Relaxed structures from a DFT study of interstitial C in BaTiO3 (R3m)

They can include metastable forms and reference structures, such as a clean host or a free molecule. Learned potentials proposed many of the starting structures, and made any amorphous part.

A periodic cell (Ba26CO78Ti26, charge +4), relaxed in r2SCAN:
131
Lattice="-2.8399 11.4772 -4.6628 -8.5196 -1.6396 -9.3255 -5.6797 6.5584 9.3255" pbc="T T T"
O -9.892 4.132 -11.545
O -9.956 9.042 -11.535
Ti -11.231 9.943 -10.47
Ba -8.507 -1.584 -9.308
Ba -8.5 8.246 -9.309
O -12.811 10.668 -9.255
O -9.966 10.677 -9.252
O -8.51 3.267 -9.211
O -9.942 5.758 -9.247
O -11.359 8.186 -9.218
O -14.192 13.113 -9.226
Ti -8.5 1.681 -8.218
Ti -11.397 6.599 -8.226
Ti -8.459 11.569 -8.183
Ba -5.579 10.121 -7.247
Ba -8.516 4.913 -6.962
Ba -11.407 9.919 -6.989
O -8.529 -0.015 -6.892
O -9.944 2.519 -6.889
O -7.082 2.465 -6.915
O -11.348 4.93 -6.89
O -5.687 4.911 -6.866
O -12.757 7.424 -6.886
O -9.878 7.369 -6.936
O -8.542 9.793 -6.876
O -12.756 12.33 -6.901
O -9.973 12.337 -6.898
O -6.736 7.888 -6.201
Ti -5.679 3.236 -5.918
Ti -11.347 3.333 -5.91
Ti -11.377 13.157 -5.916
Ti -8.842 8.297 -5.784
C -6.343 8.595 -5.195
O -5.111 8.816 -4.874
Ba -8.556 11.583 -4.652
O -4.318 -0.762 -4.596
O -5.699 1.633 -4.578
Ba -8.522 1.679 -4.641
O -7.16 4.087 -4.551
O -9.929 4.153 -4.559
Ba -11.389 6.571 -4.621
O -8.515 6.574 -4.579
O -9.997 9.033 -4.586
Ba -14.201 11.516 -4.635
O -12.856 13.964 -4.566
O -4.168 4.053 -4.531
Ba -5.574 6.173 -4.477
O -12.758 9.075 -4.536
O -7.247 9.118 -4.454
O -5.684 11.438 -4.519
O -11.365 11.476 -4.542
O -15.707 13.963 -4.533
Ti -8.552 4.94 -3.57
Ti -14.237 14.786 -3.579
Ti -2.766 4.915 -3.535
Ti -11.483 9.945 -3.479
Ti -5.687 10.098 -3.205
O -4.279 0.849 -2.276
Ba -11.357 3.307 -2.319
Ba -5.679 3.281 -2.285
Ba -14.182 8.234 -2.29
O -5.678 8.23 -2.253
Ba -2.834 8.201 -2.27
O -4.224 10.633 -2.293
Ba -11.393 13.175 -2.33
Ba -5.668 13.239 -2.29
O -8.536 3.285 -2.224
O -2.828 3.296 -2.21
O -12.767 5.763 -2.235
O -9.968 5.776 -2.231
O -7.066 5.782 -2.219
O -4.272 5.779 -2.178
O -11.363 8.186 -2.215
Ba -8.563 8.192 -2.243
O -12.748 10.701 -2.213
O -9.875 10.685 -2.236
O -7.076 10.714 -2.189
O -14.2 13.101 -2.202
O -8.515 13.102 -2.221
O -12.755 15.608 -2.235
Ti -2.787 1.737 -1.179
Ti -11.36 6.586 -1.232
Ti -5.69 6.595 -1.217
Ti -8.569 11.546 -1.207
Ti -14.256 11.555 -1.168
Ba -8.53 4.933 0
Ba -2.847 4.96 0.036
Ba -11.37 9.846 0.023
O -9.936 12.293 0.046
Ba -8.487 14.825 -0.021
O -7.085 2.512 0.107
O -4.289 2.497 0.098
O -1.44 2.489 0.094
O -11.385 4.901 0.102
O -5.686 4.931 0.107
O -12.825 7.399 0.103
O -9.923 7.405 0.1
O -7.117 7.419 0.099
O -4.238 7.432 0.112
O -8.518 9.823 0.11
Ba -5.682 9.861 0.093
O -7.084 12.337 0.11
O -12.753 12.39 0.232
O -11.354 14.738 0.171
Ti -5.689 3.336 1.084
Ti -8.517 8.21 1.086
Ti -11.193 13.103 1.08
Ti -5.661 13.139 1.057
Ba -11.342 6.568 2.337
Ba -5.676 6.588 2.344
O -7.12 4.125 2.431
O -4.228 4.154 2.429
O -8.517 6.554 2.411
O -9.968 9.036 2.427
Ba -8.483 11.437 2.357
O -5.671 11.466 2.446
O -9.841 13.854 2.366
O -7.078 13.955 2.416
O -7.046 9.051 2.451
O -8.565 16.342 2.489
Ti -8.438 14.673 3.342
Ti -8.513 4.957 3.369
Ti -5.653 9.87 3.436
O -7.022 5.819 4.707
Ba -8.489 8.244 4.656
O -4.263 5.786 4.777
O -5.644 8.218 4.777
O -7.092 10.704 4.784
O -8.544 13.129 4.783
Ti -5.616 6.632 5.742
O -7.121 7.467 7.109

A periodic cell (Ba26CO78Ti26), relaxed in r2SCAN:
131
Lattice="-2.8399 11.4772 -4.6628 -8.5196 -1.6396 -9.3255 -5.6797 6.5584 9.3255" pbc="T T T"
O -9.91 4.121 -11.577
O -9.947 9.026 -11.568
Ti -11.365 9.852 -10.578
O -8.422 3.24 -9.342
Ba -8.539 8.197 -9.332
O -12.81 10.718 -9.254
O -9.95 5.737 -9.245
O -11.36 8.19 -9.236
O -9.885 10.674 -9.219
O -7.099 10.67 -9.231
Ti -8.403 1.635 -8.364
Ti -11.376 6.516 -8.213
Ti -8.476 11.456 -8.23
C -9.878 2.652 -7.12
Ba -8.492 5.013 -7.012
Ba -11.364 9.835 -7.009
Ba -5.662 9.838 -6.991
O -8.47 -0.048 -6.935
O -7.1 2.469 -6.915
O -5.688 4.889 -6.905
O -11.437 5.062 -6.921
O -12.83 7.443 -6.915
O -9.897 7.429 -6.904
O -7.115 7.403 -6.906
O -8.49 9.835 -6.904
O -12.737 12.309 -6.872
O -9.94 12.311 -6.865
O -10.197 1.874 -6.212
Ti -5.691 3.278 -5.92
Ti -8.514 8.223 -5.915
Ti -11.359 13.113 -5.871
Ti -11.466 3.333 -5.79
Ba -5.681 6.547 -4.666
Ba -11.36 6.593 -4.674
Ba -14.197 11.484 -4.656
Ba -8.517 11.479 -4.662
Ba -17.028 16.384 -4.661
O -5.657 1.61 -4.562
O -9.918 4.093 -4.609
O -7.12 4.106 -4.572
O -4.242 4.114 -4.576
O -8.518 6.522 -4.582
O -12.749 9.048 -4.579
O -9.946 9.049 -4.583
O -7.073 9.021 -4.579
O -4.281 9.022 -4.569
O -5.675 11.435 -4.583
O -11.341 11.468 -4.565
O -12.788 13.949 -4.56
O -15.594 13.955 -4.563
O -9.904 13.962 -4.555
Ba -8.377 1.585 -4.497
Ti -8.526 4.915 -3.587
Ti -2.846 4.932 -3.592
Ti -11.357 9.85 -3.586
Ti -5.671 9.802 -3.589
Ti -14.203 14.759 -3.569
Ba -14.192 8.215 -2.377
Ba -5.765 12.95 -2.368
Ba -11.358 3.284 -2.287
Ba -5.676 3.284 -2.326
O -9.942 5.732 -2.268
O -12.749 5.754 -2.256
O -11.339 8.176 -2.265
Ba -8.517 8.193 -2.343
O -5.684 8.175 -2.259
Ba -2.83 8.213 -2.308
O -12.782 10.691 -2.271
Ba -11.353 13.126 -2.327
O -4.216 0.84 -2.24
O -8.509 3.249 -2.234
O -2.836 3.257 -2.237
O -7.073 5.753 -2.245
O -4.288 5.75 -2.239
O -7.142 10.641 -2.237
O -9.919 10.672 -2.239
O -4.238 10.663 -2.25
O -14.185 13.101 -2.246
O -8.516 13.085 -2.235
O -12.743 15.598 -2.235
Ti -2.839 1.65 -1.251
Ti -11.349 6.56 -1.274
Ti -5.683 6.571 -1.256
Ti -14.192 11.481 -1.261
Ti -8.531 11.464 -1.236
Ba -2.87 4.961 -0.054
Ba -8.516 4.918 -0.01
O -12.684 7.346 0.026
Ba -5.664 9.843 0.004
Ba -11.328 9.852 -0.021
Ba -8.543 14.748 0.012
O -4.27 2.477 0.093
O -1.373 2.5 0.107
O -11.339 4.882 0.087
O -5.674 4.894 0.096
O -9.886 7.387 0.071
O -7.113 7.398 0.082
O -4.253 7.401 0.062
O -8.526 9.815 0.088
O -12.748 12.322 0.087
O -9.965 12.311 0.093
O -7.093 12.291 0.095
O -11.357 14.738 0.09
O -5.887 14.766 0.322
Ti -5.671 3.287 1.086
Ti -8.515 8.195 1.07
Ti -11.358 13.133 1.078
Ti -5.709 13.122 1.098
Ba -11.346 6.549 2.328
Ba -5.69 6.582 2.324
Ba -8.531 11.474 2.332
O -7.105 4.122 2.428
O -4.21 4.132 2.428
O -8.517 6.539 2.419
O -9.982 9.028 2.413
O -7.092 9.041 2.418
O -5.697 11.47 2.432
O -9.928 13.949 2.423
O -8.513 16.368 2.419
O -7.157 13.898 2.5
Ti -8.51 4.923 3.406
Ti -5.692 9.854 3.401
Ti -8.521 14.747 3.419
O -4.295 5.818 4.74
Ba -8.525 8.212 4.651
O -7.074 5.768 4.762
O -5.697 8.194 4.756
O -7.133 10.686 4.752
O -8.545 13.101 4.776
Ti -5.699 6.586 5.76
O -7.106 7.408 7.097

A periodic cell (Ba26CO78Ti26, charge -2), relaxed in r2SCAN:
131
Lattice="-2.8399 11.4772 -4.6628 -8.5196 -1.6396 -9.3255 -5.6797 6.5584 9.3255" pbc="T T T"
Ba -11.342 9.836 -13.91
O -9.923 4.102 -11.538
O -9.937 9.054 -11.5
Ti -11.313 9.863 -10.478
Ba -8.502 8.209 -9.272
O -8.498 3.262 -9.179
O -9.943 5.75 -9.188
O -11.343 8.188 -9.179
O -9.9 10.688 -9.164
O -7.105 10.68 -9.187
O -14.185 13.105 -9.154
O -12.779 10.701 -9.142
Ti -8.486 1.633 -8.158
Ti -11.285 6.594 -8.146
Ti -8.484 11.465 -8.14
O -7.207 7.175 -7.192
Ba -5.596 9.935 -7.022
Ba -8.508 4.894 -6.926
O -5.651 4.876 -6.863
O -10.009 7.356 -6.887
O -8.526 9.826 -6.879
Ba -11.348 9.853 -6.925
O -8.49 0.012 -6.837
O -9.949 2.471 -6.827
O -7.058 2.473 -6.846
O -11.349 4.88 -6.83
O -12.818 7.398 -6.841
O -12.749 12.327 -6.821
O -9.953 12.326 -6.835
Ti -11.333 3.289 -5.828
Ti -5.64 3.255 -5.822
Ti -8.537 8.222 -5.787
Ti -11.348 13.132 -5.841
O -6.703 8.444 -5.367
Ba -8.494 1.654 -4.584
Ba -11.348 6.555 -4.596
O -10.063 9.009 -4.558
Ba -14.204 11.487 -4.59
Ba -8.53 11.536 -4.58
O -5.668 1.625 -4.521
O -9.903 4.114 -4.499
O -7.112 4.103 -4.51
O -4.216 4.078 -4.526
Ba -5.57 6.41 -4.51
O -8.516 6.531 -4.536
O -12.799 9.023 -4.521
O -4.241 9.063 -4.479
O -11.361 11.458 -4.505
O -5.62 11.587 -4.545
O -15.567 13.971 -4.499
O -12.78 13.961 -4.504
O -9.905 13.973 -4.503
C -7.194 9.154 -4.367
Ti -8.479 4.946 -3.493
Ti -11.362 9.835 -3.523
Ti -14.182 14.756 -3.515
Ti -2.762 4.867 -3.437
Ti -5.63 9.879 -3.364
Ba -11.353 3.281 -2.258
Ba -5.647 3.278 -2.254
Ba -2.806 8.195 -2.253
Ba -11.335 13.118 -2.26
O -4.229 0.839 -2.196
O -8.512 3.258 -2.17
O -2.822 3.31 -2.207
O -12.742 5.75 -2.167
O -7.078 5.747 -2.195
O -9.951 5.759 -2.175
O -4.272 5.75 -2.157
Ba -14.186 8.196 -2.248
O -11.356 8.172 -2.172
Ba -8.527 8.191 -2.193
O -12.807 10.641 -2.221
O -9.887 10.659 -2.201
O -14.183 13.095 -2.191
O -8.496 13.104 -2.184
Ba -5.66 13.139 -2.243
O -12.73 15.594 -2.183
O -5.619 8.18 -2.115
O -7.053 10.711 -2.133
O -4.195 10.742 -2.12
Ti -11.336 6.561 -1.166
Ti -14.123 11.486 -1.158
Ti -2.809 1.585 -1.095
Ti -5.619 6.599 -1.126
Ti -8.552 11.508 -1.145
O -12.713 12.222 0.007
O -4.262 2.503 0.147
Ba -8.494 4.931 0.059
Ba -2.807 4.933 0.07
Ba -11.328 9.841 0.072
Ba -5.655 9.855 0.101
O -9.884 12.27 0.1
O -11.321 14.731 0.111
Ba -8.515 14.749 0.084
O -1.371 2.508 0.151
O -11.339 4.902 0.158
O -5.665 4.897 0.174
O -12.783 7.391 0.156
O -9.911 7.384 0.169
O -7.112 7.385 0.167
O -4.239 7.379 0.161
O -8.495 9.8 0.16
O -7.048 12.33 0.175
Ti -5.656 3.302 1.164
Ti -8.489 8.206 1.184
Ti -11.431 13.143 1.205
Ti -5.673 13.134 1.167
Ba -11.331 6.562 2.406
Ba -5.651 6.571 2.406
Ba -8.516 11.488 2.409
O -7.097 4.118 2.477
O -4.226 4.108 2.504
O -8.497 6.533 2.486
O -9.941 9.014 2.482
O -7.087 9.031 2.49
O -5.674 11.462 2.492
O -9.937 13.957 2.478
O -7.124 13.963 2.497
O -8.509 16.378 2.494
Ti -8.493 4.908 3.474
Ti -5.651 9.86 3.499
Ti -8.563 14.742 3.518
Ba -8.501 8.205 4.749
O -7.034 5.762 4.795
O -4.255 5.754 4.829
O -5.654 8.17 4.822
O -7.105 10.662 4.808
O -8.511 13.107 4.807
Ti -5.643 6.566 5.821
O -7.093 7.422 7.137

A periodic cell (Ba26CO78Ti26, charge -1, atomic moments summing to 0.7 μB), relaxed in r2SCAN:
131
Lattice="-2.8399 11.4772 -4.6628 -8.5196 -1.6396 -9.3255 -5.6797 6.5584 9.3255" pbc="T T T"
Ba -11.349 9.83 -13.974
O -9.916 4.114 -11.565
O -9.953 9.02 -11.556
Ti -11.372 9.843 -10.556
O -8.443 3.235 -9.329
Ba -8.546 8.192 -9.316
O -9.95 5.736 -9.243
O -11.365 8.197 -9.234
O -12.818 10.711 -9.238
O -9.891 10.676 -9.209
O -7.105 10.662 -9.22
Ti -8.473 1.65 -8.309
Ti -11.376 6.499 -8.189
Ti -8.474 11.459 -8.212
C -9.882 2.643 -7.12
Ba -8.502 4.979 -6.988
Ba -11.363 9.83 -6.997
Ba -5.669 9.833 -6.979
O -8.483 -0.055 -6.927
O -7.036 2.452 -6.914
O -5.682 4.89 -6.893
O -11.431 5.05 -6.928
O -12.824 7.434 -6.905
O -9.9 7.422 -6.895
O -7.115 7.403 -6.891
O -8.5 9.824 -6.891
O -12.744 12.302 -6.86
O -9.947 12.305 -6.853
O -10.226 1.838 -6.159
Ti -5.686 3.269 -5.91
Ti -8.516 8.21 -5.897
Ti -11.358 13.11 -5.859
Ti -11.434 3.286 -5.794
Ba -11.361 6.569 -4.659
Ba -8.519 11.474 -4.652
O -5.651 1.608 -4.551
O -9.929 4.103 -4.57
O -7.126 4.102 -4.557
O -4.237 4.112 -4.56
O -8.522 6.524 -4.569
Ba -5.689 6.537 -4.65
O -12.75 9.036 -4.566
O -9.952 9.039 -4.568
O -7.079 9.012 -4.562
O -4.286 9.014 -4.555
O -5.682 11.419 -4.577
Ba -14.196 11.476 -4.638
O -11.346 11.458 -4.551
Ba -8.386 1.6 -4.507
O -15.599 13.946 -4.548
O -12.795 13.942 -4.546
O -9.916 13.952 -4.543
Ti -8.537 4.915 -3.563
Ti -2.847 4.923 -3.574
Ti -11.36 9.84 -3.567
Ti -5.675 9.799 -3.575
Ti -14.208 14.752 -3.551
Ba -14.191 8.201 -2.353
Ba -5.765 12.967 -2.365
Ba -11.358 3.286 -2.275
Ba -5.676 3.274 -2.312
O -11.344 8.169 -2.257
Ba -8.523 8.182 -2.324
Ba -2.837 8.208 -2.295
O -12.788 10.68 -2.255
Ba -11.358 13.114 -2.315
O -4.228 0.825 -2.232
O -8.512 3.243 -2.219
O -2.84 3.25 -2.236
O -12.754 5.743 -2.248
O -9.946 5.732 -2.245
O -7.078 5.75 -2.232
O -4.297 5.748 -2.233
O -5.688 8.17 -2.243
O -7.146 10.634 -2.224
O -9.924 10.66 -2.223
O -4.246 10.659 -2.239
O -14.192 13.093 -2.232
O -8.526 13.072 -2.223
O -12.754 15.589 -2.222
Ti -2.811 1.649 -1.236
Ti -11.375 6.565 -1.24
Ti -5.684 6.562 -1.239
Ti -14.203 11.469 -1.239
Ti -8.531 11.457 -1.221
O -1.384 2.429 0.039
Ba -8.522 4.915 0.002
Ba -2.866 4.938 -0.021
O -12.697 7.34 0.028
Ba -11.342 9.836 -0.003
Ba -5.668 9.837 0.018
Ba -8.551 14.744 0.023
O -4.283 2.47 0.103
O -11.345 4.875 0.104
O -5.685 4.89 0.1
O -9.892 7.384 0.09
O -7.116 7.392 0.101
O -4.256 7.399 0.07
O -8.529 9.808 0.103
O -12.754 12.312 0.102
O -9.97 12.303 0.108
O -7.102 12.281 0.109
O -11.365 14.727 0.104
O -5.914 14.759 0.354
Ti -5.668 3.287 1.104
Ti -8.522 8.194 1.093
Ti -11.366 13.118 1.096
Ti -5.711 13.12 1.117
Ba -11.36 6.55 2.335
Ba -5.687 6.566 2.342
Ba -8.529 11.467 2.349
O -7.124 4.11 2.438
O -4.256 4.12 2.434
O -8.521 6.529 2.434
O -9.951 9.027 2.429
O -7.083 9.032 2.431
O -5.695 11.457 2.448
O -9.93 13.943 2.441
O -8.515 16.358 2.433
O -7.16 13.886 2.523
Ti -8.518 4.915 3.423
Ti -5.689 9.841 3.42
Ti -8.524 14.74 3.439
Ba -8.521 8.202 4.67
O -7.08 5.751 4.764
O -4.301 5.807 4.751
O -5.697 8.187 4.764
O -7.13 10.68 4.766
O -8.546 13.095 4.792
Ti -5.692 6.568 5.762
O -7.117 7.382 7.077

A periodic cell (Ba26CO78Ti26, charge +1, atomic moments summing to 0.7 μB), relaxed in r2SCAN:
131
Lattice="-2.8399 11.4772 -4.6628 -8.5196 -1.6396 -9.3255 -5.6797 6.5584 9.3255" pbc="T T T"
O -9.917 4.127 -11.568
O -9.96 9.035 -11.554
Ti -11.376 9.882 -10.583
O -8.397 3.235 -9.346
Ba -8.539 8.205 -9.329
O -12.811 10.722 -9.251
O -9.971 5.737 -9.206
O -11.37 8.175 -9.213
O -9.905 10.674 -9.213
O -7.113 10.676 -9.219
Ti -8.344 1.62 -8.392
Ti -11.38 6.571 -8.237
Ti -8.5 11.457 -8.225
C -9.84 2.628 -7.177
Ba -8.482 5.033 -7.003
Ba -11.375 9.846 -6.99
Ba -5.69 9.837 -6.976
O -8.479 -0.03 -6.93
O -7.129 2.466 -6.92
O -5.701 4.889 -6.894
O -12.825 7.415 -6.896
O -9.915 7.422 -6.891
O -7.132 7.408 -6.898
O -8.51 9.836 -6.897
O -12.748 12.309 -6.862
O -9.951 12.317 -6.857
O -11.423 4.964 -6.848
O -10.191 1.968 -6.239
Ti -5.699 3.286 -5.914
Ti -8.532 8.232 -5.901
Ti -11.376 13.117 -5.863
Ti -11.589 3.456 -5.719
Ba -11.372 6.626 -4.653
Ba -5.694 6.557 -4.656
O -5.678 1.611 -4.555
O -9.948 4.097 -4.596
O -7.141 4.107 -4.574
O -4.259 4.117 -4.571
O -8.531 6.525 -4.574
O -7.083 9.03 -4.568
O -4.292 9.029 -4.559
O -12.755 9.056 -4.57
O -9.955 9.053 -4.574
O -5.677 11.446 -4.57
Ba -14.21 11.49 -4.649
O -11.349 11.473 -4.559
Ba -8.533 11.481 -4.65
Ba -2.839 11.458 -4.649
O -15.603 13.956 -4.551
Ba -8.397 1.595 -4.477
O -12.796 13.95 -4.547
O -9.903 13.969 -4.542
Ti -8.547 4.918 -3.585
Ti -2.859 4.941 -3.591
Ti -5.682 9.813 -3.58
Ti -11.364 9.865 -3.574
Ti -14.216 14.765 -3.558
Ba -14.201 8.231 -2.375
Ba -11.37 3.279 -2.265
Ba -5.695 3.294 -2.321
O -9.943 5.733 -2.263
O -11.342 8.174 -2.256
Ba -8.522 8.202 -2.334
Ba -2.84 8.22 -2.313
O -12.786 10.699 -2.268
Ba -5.773 12.972 -2.346
Ba -11.366 13.13 -2.318
O -4.216 0.848 -2.222
O -8.521 3.253 -2.225
O -2.84 3.252 -2.224
O -12.749 5.754 -2.249
O -7.08 5.76 -2.239
O -4.295 5.758 -2.231
O -5.686 8.185 -2.24
O -9.923 10.679 -2.234
O -7.144 10.654 -2.228
O -4.24 10.677 -2.234
O -14.203 13.101 -2.225
O -8.521 13.094 -2.23
O -12.753 15.6 -2.223
Ti -11.34 6.554 -1.282
Ti -5.7 6.577 -1.253
Ti -14.187 11.48 -1.257
Ti -2.877 1.673 -1.218
Ti -8.535 11.474 -1.232
Ba -2.881 4.977 -0.062
Ba -8.523 4.92 -0.001
O -12.679 7.332 0.027
Ba -11.315 9.868 -0.018
Ba -5.681 9.853 0.011
Ba -8.564 14.747 0.029
O -4.258 2.482 0.099
O -1.357 2.509 0.122
O -11.345 4.883 0.098
O -5.675 4.899 0.108
O -9.893 7.388 0.083
O -7.12 7.402 0.091
O -4.251 7.405 0.094
O -8.527 9.819 0.097
O -12.757 12.328 0.096
O -9.974 12.316 0.1
O -7.099 12.295 0.101
O -11.37 14.744 0.099
O -5.872 14.761 0.312
Ti -5.689 3.298 1.099
Ti -8.524 8.202 1.073
Ti -11.365 13.141 1.085
Ti -5.72 13.132 1.101
Ba -11.339 6.545 2.343
Ba -5.729 6.601 2.328
Ba -8.539 11.481 2.339
O -7.113 4.128 2.437
O -8.526 6.543 2.432
O -10.001 9.031 2.42
O -7.098 9.046 2.43
O -5.694 11.459 2.438
O -9.942 13.953 2.434
O -8.53 16.368 2.435
O -4.218 4.146 2.46
O -7.164 13.903 2.499
Ti -8.529 4.924 3.414
Ti -5.699 9.865 3.404
Ti -8.534 14.75 3.425
Ba -8.552 8.225 4.659
O -7.089 5.775 4.779
O -4.311 5.793 4.77
O -5.705 8.185 4.773
O -7.142 10.684 4.761
O -8.554 13.101 4.783
Ti -5.791 6.631 5.824
O -7.096 7.402 7.098

A periodic cell (Ba26CO78Ti26, charge +3, atomic moments summing to 0.9 μB), relaxed in r2SCAN:
131
Lattice="-2.8399 11.4772 -4.6628 -8.5196 -1.6396 -9.3255 -5.6797 6.5584 9.3255" pbc="T T T"
O -9.895 4.126 -11.539
O -10.041 9.017 -11.538
Ti -11.226 9.922 -10.368
Ba -8.52 8.211 -9.324
O -9.963 10.662 -9.254
O -8.516 3.242 -9.203
O -9.954 5.761 -9.22
O -11.372 8.18 -9.187
O -12.804 10.655 -9.19
O -7.139 10.684 -9.236
O -14.194 13.083 -9.216
Ti -8.512 1.653 -8.209
Ti -11.336 6.558 -8.213
Ti -8.42 11.568 -8.152
Ba -5.662 9.858 -7.166
Ba -8.526 4.91 -6.969
O -7.09 7.365 -6.953
O -8.584 -0.086 -6.881
O -9.958 2.462 -6.884
O -7.086 2.463 -6.883
O -11.344 4.886 -6.882
O -5.674 4.897 -6.885
O -9.926 7.368 -6.907
O -8.539 9.795 -6.926
Ba -11.372 9.863 -6.933
O -12.744 12.326 -6.881
O -9.952 12.308 -6.878
O -12.79 7.398 -6.8
Ti -11.351 3.286 -5.897
Ti -5.683 3.28 -5.894
Ti -8.612 8.233 -5.903
Ti -11.357 13.14 -5.897
O -7.151 8.958 -4.714
O -4.203 9 -4.691
Ba -8.571 11.505 -4.65
O -5.7 11.569 -4.706
O -5.691 1.618 -4.56
Ba -8.513 1.665 -4.628
O -8.51 6.524 -4.568
Ba -5.673 6.503 -4.629
Ba -11.346 6.551 -4.63
O -9.937 9.016 -4.588
Ba -14.185 11.493 -4.641
O -15.575 13.959 -4.571
O -12.788 13.954 -4.551
O -9.9 4.112 -4.545
O -7.107 4.123 -4.54
O -4.226 4.126 -4.54
O -12.734 9.039 -4.5
O -11.335 11.441 -4.525
O -9.898 13.953 -4.533
Ti -5.696 9.856 -4.148
Ti -8.515 4.937 -3.573
Ti -2.823 4.937 -3.557
Ti -14.191 14.751 -3.578
Ti -11.359 9.847 -3.529
O -4.274 0.836 -2.289
Ba -11.34 3.292 -2.318
Ba -5.675 3.295 -2.301
Ba -14.164 8.217 -2.282
Ba -8.525 8.184 -2.295
Ba -2.796 8.188 -2.305
Ba -11.371 13.121 -2.298
O -8.458 13.082 -2.25
Ba -5.659 13.138 -2.287
O -8.493 3.266 -2.204
O -2.856 3.302 -2.226
O -12.745 5.759 -2.204
O -9.947 5.76 -2.21
O -7.039 5.85 -2.199
O -4.296 5.848 -2.199
O -11.327 8.182 -2.203
C -5.618 9.813 -2.169
O -6.782 10.48 -2.193
O -12.76 10.674 -2.211
O -9.795 10.665 -2.22
O -14.185 13.094 -2.219
O -12.757 15.601 -2.228
O -5.636 8.488 -2.094
O -4.482 10.498 -2.098
Ti -2.758 1.718 -1.241
Ti -11.34 6.556 -1.227
Ti -14.188 11.49 -1.233
Ti -5.659 6.408 -1.031
Ti -8.646 11.516 -0.993
Ba -14.13 4.945 0.022
Ba -8.519 4.907 0.023
Ba -2.814 4.929 0.037
Ba -11.374 9.828 0.041
Ba -8.514 14.775 0.018
O -4.296 2.498 0.105
O -1.415 2.471 0.072
O -11.349 4.904 0.122
O -5.675 4.945 0.091
O -12.808 7.392 0.133
O -9.899 7.41 0.119
O -7.114 7.427 0.147
O -4.25 7.409 0.146
O -8.489 9.85 0.113
O -12.737 12.301 0.107
O -9.91 12.277 0.063
O -7.067 12.292 0.103
O -11.349 14.715 0.086
Ba -5.677 9.847 0.428
Ti -8.527 8.173 1.131
Ti -5.674 13.144 1.119
Ti -5.658 3.152 1.188
Ti -11.477 13.176 1.191
O -7.118 4.115 2.431
O -4.232 4.115 2.443
O -8.519 6.548 2.422
Ba -11.35 6.565 2.359
Ba -5.666 6.555 2.404
O -9.966 9.039 2.447
Ba -8.516 11.478 2.411
O -9.896 13.938 2.398
O -7.089 13.945 2.413
O -8.502 16.379 2.405
O -7.072 9.043 2.527
O -5.672 11.461 2.526
Ti -8.515 4.92 3.393
Ti -8.493 14.743 3.377
Ti -5.665 9.834 3.557
Ba -8.502 8.219 4.676
O -7.059 5.777 4.753
O -4.266 5.765 4.773
O -5.656 8.197 4.813
O -7.105 10.681 4.824
O -8.505 13.098 4.761
Ti -5.649 6.556 5.77
O -7.125 7.429 7.078
